Relaxed structures: MgGeP2

In MgGeP2, a fraction x of the Mg atoms was replaced by Be. Every composition used one cell of 16 atoms with 4 of these sites, and the atoms and the lattice relaxed.

MgGeP2 (Fdd2), relaxed in HSE06 (VASP):
{"group": "Fdd2", "cell": {"a": 8.136, "b": 8.138, "c": 10.606}, "sites": [["Ge", "8a", 0, 0, 0.75], ["Mg", "8a", 0, 0, 0.25], ["P", "16b", 0.0153, 0.2347, 0.875]]}

MgGeP2 (Fdd2), relaxed in PBEsol (VASP):
{"group": "Fdd2", "cell": {"a": 8.156, "b": 8.161, "c": 10.534}, "sites": [["Ge", "8a", 0, 0, 0.75], ["Mg", "8a", 0, 0, 0.2501], ["P", "16b", 0.0151, 0.2348, 0.875]]}

MgGeP2 (Fdd2), relaxed in LDA (GPAW):
{"group": "Fdd2", "cell": {"a": 8.087, "b": 8.091, "c": 10.505}, "sites": [["Ge", "8a", 0, 0, 0.75], ["Mg", "8a", 0, 0, 0.2501], ["P", "16b", 0.0142, 0.2358, 0.875]]}

Mg3BeGe4P8 (C2), relaxed in PBEsol (VASP):
{"group": "C2", "cell": {"a": 7.87, "b": 10.696, "c": 7.897, "beta": 90.12}, "sites": [["Be", "2b", 0, 0.9996, 0.5], ["Ge", "2a", 0, 0.9962, 0], ["Ge", "2b", 0, 0.5027, 0.5], ["Ge", "4c", 0.2493, 0.7499, 0.2609], ["Mg", "2a", 0, 0.5021, 0], ["Mg", "4c", 0.2432, 0.2508, 0.2547], ["P", "4c", 0.0098, 0.6271, 0.2637], ["P", "4c", 0.0159, 0.1133, 0.7405], ["P", "4c", 0.2403, 0.8703, 0.0168], ["P", "4c", 0.2437, 0.8883, 0.4894]]}

Mg3BeGe4P8 (C2), relaxed in r2SCAN (VASP):
{"group": "C2", "cell": {"a": 7.885, "b": 10.723, "c": 7.907, "beta": 90.09}, "sites": [["Be", "2b", 0, 0, 0.5], ["Ge", "2a", 0, 0.9966, 0], ["Ge", "2b", 0, 0.5025, 0.5], ["Ge", "4c", 0.2492, 0.7499, 0.2597], ["Mg", "2a", 0, 0.5014, 0], ["Mg", "4c", 0.2451, 0.2506, 0.2544], ["P", "4c", 0.0108, 0.6266, 0.2636], ["P", "4c", 0.0152, 0.1147, 0.7421], ["P", "4c", 0.2398, 0.8707, 0.0163], ["P", "4c", 0.2451, 0.8873, 0.489]]}

Mg3BeGe4P8 (C2), relaxed in LDA (GPAW):
{"group": "C2", "cell": {"a": 7.809, "b": 10.648, "c": 7.836, "beta": 90.12}, "sites": [["Be", "2b", 0, 0.9995, 0.5], ["Ge", "2a", 0, 0.9963, 0], ["Ge", "2b", 0, 0.5026, 0.5], ["Ge", "4c", 0.2493, 0.7499, 0.261], ["Mg", "2a", 0, 0.5021, 0], ["Mg", "4c", 0.2429, 0.2508, 0.2546], ["P", "4c", 0.0087, 0.6272, 0.2627], ["P", "4c", 0.015, 0.1132, 0.7398], ["P", "4c", 0.2413, 0.8704, 0.016], ["P", "4c", 0.243, 0.8882, 0.4905]]}

MgBeGe2P4 (C2), relaxed in HSE06 (VASP):
{"group": "C2", "cell": {"a": 7.655, "b": 10.695, "c": 5.413, "beta": 134.99}, "sites": [["Be", "2a", 0, 0, 0], ["Ge", "2a", 0, 0.5, 0], ["Ge", "2b", 0, 0.25, 0.5], ["Mg", "2b", 0, 0.75, 0.5], ["P", "4c", 0.2271, 0.1156, 0.4786], ["P", "4c", 0.2485, 0.3844, 0.9756]]}

MgBeGe2P4 (C2), relaxed in PBEsol (VASP):
{"group": "C2", "cell": {"a": 7.646, "b": 10.686, "c": 5.408, "beta": 134.98}, "sites": [["Be", "2a", 0, 0.9999, 0], ["Ge", "2a", 0, 0.5, 0], ["Ge", "2b", 0, 0.25, 0.5], ["Mg", "2b", 0, 0.7499, 0.5], ["P", "4c", 0.2259, 0.1151, 0.976], ["P", "4c", 0.25, 0.3849, 0.5239]]}

MgBeGe2P4 (C2), relaxed in r2SCAN (VASP):
{"group": "C2", "cell": {"a": 7.672, "b": 10.702, "c": 5.426, "beta": 134.98}, "sites": [["Be", "2a", 0, 0.9999, 0], ["Ge", "2a", 0, 0.5001, 0], ["Ge", "2b", 0, 0.25, 0.5], ["Mg", "2b", 0, 0.75, 0.5], ["P", "4c", 0.2276, 0.1159, 0.976], ["P", "4c", 0.2482, 0.3841, 0.5204]]}

MgBeGe2P4 (C2), relaxed in LDA (GPAW):
{"group": "C2", "cell": {"a": 7.592, "b": 10.629, "c": 5.37, "beta": 134.97}, "sites": [["Be", "2a", 0, 0.9999, 0], ["Ge", "2a", 0, 0.5, 0], ["Ge", "2b", 0, 0.25, 0.5], ["Mg", "2b", 0, 0.7499, 0.5], ["P", "4c", 0.2261, 0.1152, 0.9778], ["P", "4c", 0.2484, 0.8849, 0.4747]]}

MgBe3Ge4P8 (C2), relaxed in PBEsol (VASP):
{"group": "C2", "cell": {"a": 7.459, "b": 10.561, "c": 7.477, "beta": 90.1}, "sites": [["Be", "2b", 0, 0.9994, 0.5], ["Be", "4c", 0.2453, 0.2505, 0.2585], ["Ge", "2a", 0, 0.9968, 0], ["Ge", "2b", 0, 0.5023, 0.5], ["Ge", "4c", 0.2488, 0.7499, 0.2574], ["Mg", "2a", 0, 0.5019, 0], ["P", "4c", 0.0105, 0.1231, 0.2629], ["P", "4c", 0.0168, 0.6371, 0.7383], ["P", "4c", 0.2415, 0.8789, 0.5132], ["P", "4c", 0.2433, 0.8603, 0.9873]]}

MgBe3Ge4P8 (C2), relaxed in r2SCAN (VASP):
{"group": "C2", "cell": {"a": 7.492, "b": 10.584, "c": 7.507, "beta": 90.08}, "sites": [["Be", "2b", 0, 0.9998, 0.5], ["Be", "4c", 0.247, 0.2504, 0.2576], ["Ge", "2a", 0, 0.9971, 0], ["Ge", "2b", 0, 0.5022, 0.5], ["Ge", "4c", 0.2488, 0.75, 0.257], ["Mg", "2a", 0, 0.5013, 0], ["P", "4c", 0.0093, 0.1235, 0.2613], ["P", "4c", 0.0143, 0.636, 0.7384], ["P", "4c", 0.2427, 0.8613, 0.9891], ["P", "4c", 0.2427, 0.8786, 0.5117]]}

MgBe3Ge4P8 (C2), relaxed in LDA (GPAW):
{"group": "C2", "cell": {"a": 7.412, "b": 10.5, "c": 7.429, "beta": 90.1}, "sites": [["Be", "2b", 0, 0.9993, 0.5], ["Be", "4c", 0.2452, 0.2505, 0.2586], ["Ge", "2a", 0, 0.997, 0], ["Ge", "2b", 0, 0.5022, 0.5], ["Ge", "4c", 0.249, 0.7499, 0.2571], ["Mg", "2a", 0, 0.5019, 0], ["P", "4c", 0.0112, 0.1231, 0.2636], ["P", "4c", 0.0175, 0.637, 0.7393], ["P", "4c", 0.2408, 0.8788, 0.5136], ["P", "4c", 0.2442, 0.8605, 0.9864]]}

BeGeP2 (Fdd2), relaxed in HSE06 (VASP):
{"group": "Fdd2", "cell": {"a": 7.31, "b": 7.312, "c": 10.371}, "sites": [["Be", "8a", 0, 0, 0.25], ["Ge", "8a", 0, 0, 0.75], ["P", "16b", 0.013, 0.237, 0.375]]}

BeGeP2 (Fdd2), relaxed in PBEsol (VASP):
{"group": "Fdd2", "cell": {"a": 7.299, "b": 7.307, "c": 10.354}, "sites": [["Be", "8a", 0, 0, 0.2501], ["Ge", "8a", 0, 0, 0.75], ["P", "16b", 0.0142, 0.2359, 0.375]]}

BeGeP2 (Fdd2), relaxed in r2SCAN (VASP):
{"group": "Fdd2", "cell": {"a": 7.331, "b": 7.338, "c": 10.389}, "sites": [["Be", "8a", 0, 0, 0.2501], ["Ge", "8a", 0, 0, 0.75], ["P", "16b", 0.0126, 0.2375, 0.375]]}

BeGeP2 (Fdd2), relaxed in LDA (GPAW):
{"group": "Fdd2", "cell": {"a": 7.257, "b": 7.264, "c": 10.295}, "sites": [["Be", "8a", 0, 0, 0.2501], ["Ge", "8a", 0, 0, 0.75], ["P", "16b", 0.0149, 0.2353, 0.375]]}
